Computed properties of Ta3Au2 (I4/mmm)

The starting structure is a calculated one from the Open Quantum Materials Database.

VASP relaxed the cell in r2SCAN, with PBE PAW potentials (Ta_pv, Au), a 450 eV cutoff, Gaussian smearing of 0.1 eV. That geometry also served for RPA@r2SCAN (VASP). A copy was also relaxed with PBEsol (VASP) and the machine-learned potential MACE-MPA-0.

Computing times, on virtual CPUs of a shared Intel Xeon server
Method | k-points | One run
r2SCAN (VASP) | 11×11×11 | not given
r2SCAN (GPAW) | 11×11×11 | 11 min on 8 CPUs
PBEsol (VASP) | 11×11×11 | not given
SCAN (VASP) | 11×11×11 | not given
TM (VASP) | 11×11×11 | not given
RPA@r2SCAN (VASP) | n/a | not given
MACE-MPA-0 | n/a | under 1 s on 1 CPU
One run is the wall time to compute the 5-atom cell from scratch, at fixed geometry with those k-points, plus any analysis of its bands, orbitals and charges, which differs between methods. The RPA's time for a cell covers about twenty starts of its program, on the primitive cell and several k-meshes, which count as one run.

The RPA's numerical error is about 5 meV per atom in a crystal with a clear gap and 15 in one without, or at times three times that, so it doesn't resolve smaller differences. The density of states is a broadened average over interpolated bands, and can be 20% or more from the value at the Fermi level itself.

The crystal is tetragonal (I4/mmm). Its primitive cell in JSON:
{"lattice_angstrom": [[0.0, -3.3824, 0.0], [-3.3824, 0.0, 0.0], [1.6912, -1.6912, -7.691]], "species": ["Ta", "Ta", "Ta", "Au", "Au"], "fractional": [[0.0, 0.0, 0.0], [0.3985, 0.6015, 0.2029], [0.6015, 0.3985, 0.7971], [0.1992, 0.8008, 0.6017], [0.8008, 0.1992, 0.3983]]}

Method | Formation energy (eV/atom) | Volume per atom (Å³) | Bulk modulus (GPa) | Density of states at E_F (states/eV per atom)
r2SCAN | −0.169 | 17.60 | n/a | 0.57
PBEsol | −0.177 | 17.22 | n/a | 0.60
RPA@r2SCAN | −0.166 | n/a | n/a | n/a
MACE-MPA-0 | −0.118 | 17.78 | 198 | n/a

It has no band gap in r2SCAN, and the states at the Fermi level are mainly Ta d.

At 0 K, MACE-MPA-0 finds no imaginary vibration in a supercell of 80 atoms.